AgCu3Ni2Al2 (Pmm2)

AgCu3Ni2Al2 was modelled from AgCu3Ni2Sn2 (Pmm2; itself made from Cu3Sn by substitution) by replacing Sn by Al.

Method
We optimised the atoms and lattice with plane-wave r2SCAN in VASP, keeping the symmetry. For comparison we relaxed it with the machine-learned potential SevenNet-l3i5.

Computing times, on virtual CPUs of a shared Intel Xeon server
Method | k-points | One run
r2SCAN (VASP) | 10×10×5 | not given
r2SCAN (GPAW) | 10×10×5 | 4.7 min on 8 CPUs
r2SCAN+rVV10 (VASP) | 10×10×5 | not given
SevenNet-l3i5 | n/a | under 1 s on 1 CPU
One run is the wall time to compute the 8-atom cell from scratch, at fixed geometry with those k-points, plus any analysis of its bands, orbitals and charges, which differs between methods.

The properties listed below are for a state with no moment on Ni. The density of states is a broadened average over interpolated bands, and can be 20% or more from the value at the Fermi level itself. The k-mesh alone can make changes of about 3% in the density of states, so its trend here is hardly resolved.

Structure
The crystal is orthorhombic, Pmm2 (No. 25), with a = 3.705 Å, b = 3.720 Å, c = 7.232 Å. Its sites are Ni 1a (0, 0, 0.497), 1b (0, 1/2, 0.264); Cu 1b (0, 1/2, 0.736), 1c (1/2, 0, 0.736), 1c (1/2, 0, 0.262); Ag 1d (1/2, 1/2, 0.999); Al 1a (0, 0, 0.012), 1d (1/2, 1/2, 0.493).

Stability
At 0 K, SevenNet-l3i5 finds no imaginary vibration in a supercell of 32 atoms.

Properties
Formation energy (eV/atom): r2SCAN gives −0.180, SevenNet-l3i5 gives −0.211
Volume per atom (Å³): r2SCAN gives 12.46, SevenNet-l3i5 gives 12.83
Bulk modulus (GPa): SevenNet-l3i5 gives 132
Density of states within 0.4 eV of E_F (states/eV per atom): r2SCAN gives 0.44

It has no band gap in r2SCAN.